Crystal record: NiZn2V6O18 (P-1)

The starting structure is that of NiV2O6 (P-1), with the Ni on one of its sites replaced by Zn.

VASP relaxed the atoms and the lattice in PBE+U, with PBE PAW potentials (O, V_pv, Ni_pv, Zn), a 520 eV cutoff, Gaussian smearing of 0.05 eV, U = 3.25 eV on V d, U = 6.2 eV on Ni d and 5×3×3 k-points along the computed cell's own vectors. r2SCAN was run once at that geometry, with no U, from the same starting spins. The spins are collinear and spin–orbit coupling is left out, so no moment has an orbital part. An atom's moment is the part within a sphere round it, so the atoms' moments needn't add up to the cell's. In a test, such moments on V to Ni lay typically 0.2 to 0.4 μB from measured ordered moments.

Computing times, on virtual CPUs of a shared server
Method | k-points | Work | Runs | Total CPU time
PBE+U (VASP) | 5×3×3 | 1 cell of 27 atoms, relaxed | 4 | 5.8 h
r2SCAN (VASP) | 5×3×3 | 1 cell of 27 atoms, fixed geometry | 1 | 2.3 h
A total includes any relaxation, mostly from another method's geometry, and further runs for band edges, spin states, other properties or references, whose cells and meshes can differ.

The PBE+U formation energy is against the pure elements, each relaxed by the same method but with no U on V or Ni. It includes the fitted corrections of Wang et al. (2021) that the Materials Project uses: −0.687 eV for each O, −1.700 eV for each V and −2.541 eV for each Ni. In a test on known compounds, such values lay typically 0.05 eV per atom from measured enthalpies, and over 0.18 in one case of ten. It doesn't show whether the crystal is stable against other compounds.

The crystal is triclinic (P-1). Its 27-atom cell in POSCAR format:
NiZn2V6O18
1.0
4.9089 0.0788 0.0281
-0.516 7.2828 -0.0153
0.0024 -1.9047 8.8293
O V Ni Zn
18 6 1 2
Direct
0.8047 0.4731 0.2481
0.1953 0.5269 0.7519
0.3044 0.5301 0.4231
0.6956 0.4699 0.5769
0.3023 0.527 0.0869
0.6977 0.473 0.9131
0.3724 0.2199 0.2016
0.6276 0.7801 0.7984
0.6561 0.8313 0.1053
0.3397 0.1648 0.4853
0.6603 0.8352 0.5147
0.1709 0.8489 0.639
0.8291 0.1511 0.361
0.8972 0.1781 0.6967
0.1028 0.8219 0.3033
0.8288 0.1532 0.0164
0.1712 0.8468 0.9836
0.3439 0.1687 0.8947
0.8785 0.417 0.7354
0.1215 0.583 0.2646
0.5449 0.2872 0.3931
0.4551 0.7128 0.6069
0.5434 0.2885 0.0303
0.4566 0.7115 0.9697
0 0 0.5
0.9832 0.9772 0.831
0.0168 0.0228 0.169

Spin moments in μB, in the same order of atoms:
PBE+U: 0.00 0.00 0.00 0.00 0.00 0.00 0.00 0.00 0.00 0.01 0.01 0.01 0.01 0.01 0.01 0.00 0.00 0.00 0.03 0.03 0.06 0.06 0.00 0.00 1.77 0.00 0.00
r2SCAN: 0.00 0.00 0.00 0.00 0.00 0.00 0.00 0.00 0.00 0.03 0.03 0.03 0.03 0.02 0.02 0.00 0.00 0.00 0.04 0.04 0.05 0.05 0.00 0.00 1.63 0.00 0.00

Property | Method and value
Net spin moment of the 27-atom cell | PBE+U gives 2.00 μB, r2SCAN gives 2.00 μB
Formation energy | PBE+U gives −2.158 eV/atom
Volume | PBE+U gives 11.70 Å³ per atom

In PBE+U the state given has parallel spins, and a gap at the computed k-points. Its spins started with sizes of 3 μB on V and 1 μB on Ni. The crystal was relaxed from a start with parallel spins. No other order was tried, so the true one is left open. The relaxation kept the symmetry of the atoms and their starting spins. Any distortions of under 0.02 Å were then averaged out.